Crystal record: Mo3Co5 (Cmmm)

This crystal was modelled from Cr3Co5 (Cmmm) by replacing Cr by Mo.

Method
r2SCAN: meta-GGA DFT (our DFT code), gave the structure
HSE06: hybrid DFT (our DFT code), relaxed for itself
PBEsol: plane-wave DFT (our DFT code), relaxed for itself

Computing times, on virtual CPUs of a shared AMD EPYC server
Method | k-points | One run
r2SCAN (our DFT code) | 7×7×10 | 68 s on 1 CPU
PBEsol (our DFT code) | 7×7×10 | 35 s on 1 CPU
SCAN+rVV10 (VASP) | 7×7×10 | not given
r2SCAN (our DFT code, second run) | 7×7×10 | 44 s on 1 CPU
HSE06 (our DFT code) | 6×6×8 | 56 s on 4 CPUs
RPA@PBEsol (VASP) | n/a | not given
One run is the wall time to compute the 8-atom cell from scratch, at fixed geometry with those k-points, plus any analysis of its bands, orbitals and charges, which differs between methods. The RPA's time for a cell covers about twenty starts of its program, on the primitive cell and several k-meshes, which count as one run.

The properties listed below are for a state with no moment on Co. HSE06 tends to make a metal's bands too wide and its moments too large, so a GGA is often nearer to measurement. The density of states is a broadened average over interpolated bands, and can be 20% or more from the value at the Fermi level itself.

Structure
The crystal is orthorhombic (Cmmm). Its primitive cell in JSON:
{"lattice_angstrom": [[3.6678, -3.6422, 0.0], [3.6678, 3.6422, 0.0], [0.0, 0.0, 3.594]], "species": ["Mo", "Mo", "Mo", "Co", "Co", "Co", "Co", "Co"], "fractional": [[0.0, 0.0, 0.0], [0.2649, 0.2649, 0.5], [0.7351, 0.7351, 0.5], [0.5, 0.5, 0.0], [0.0, 0.5, 0.0], [0.5, 0.0, 0.0], [0.7457, 0.2543, 0.5], [0.2543, 0.7457, 0.5]]}

Properties
Formation energy (eV/atom): r2SCAN gives 0.235, HSE06 gives 0.613, PBEsol gives 0.022
Volume per atom (Å³): r2SCAN gives 12.00, HSE06 gives 11.80, PBEsol gives 11.86
Bulk modulus (GPa): r2SCAN gives 279, HSE06 gives 290, PBEsol gives 284
Density of states within 0.4 eV of E_F (states/eV per atom): r2SCAN gives 0.97, HSE06 gives 0.57, PBEsol gives 1.04

It has no band gap in r2SCAN, and the states at the Fermi level are mainly Co d and Mo d. It has none in HSE06 either.

Stability
At 0 K, PBEsol finds no imaginary vibration at the zone centre. In r2SCAN it is unstable against its elements. The RPA's numerical error is about 5 meV per atom in a crystal with a clear gap and 15 in one without, or at times three times that, so it doesn't resolve smaller differences. Its formation energies count from magnetic elements whose own energies can be 0.1 to 0.2 eV per atom off. In RPA@PBEsol (VASP), at the r2SCAN geometry and so with some strain energy, this crystal's formation energy from the elements is 0.138 eV/atom.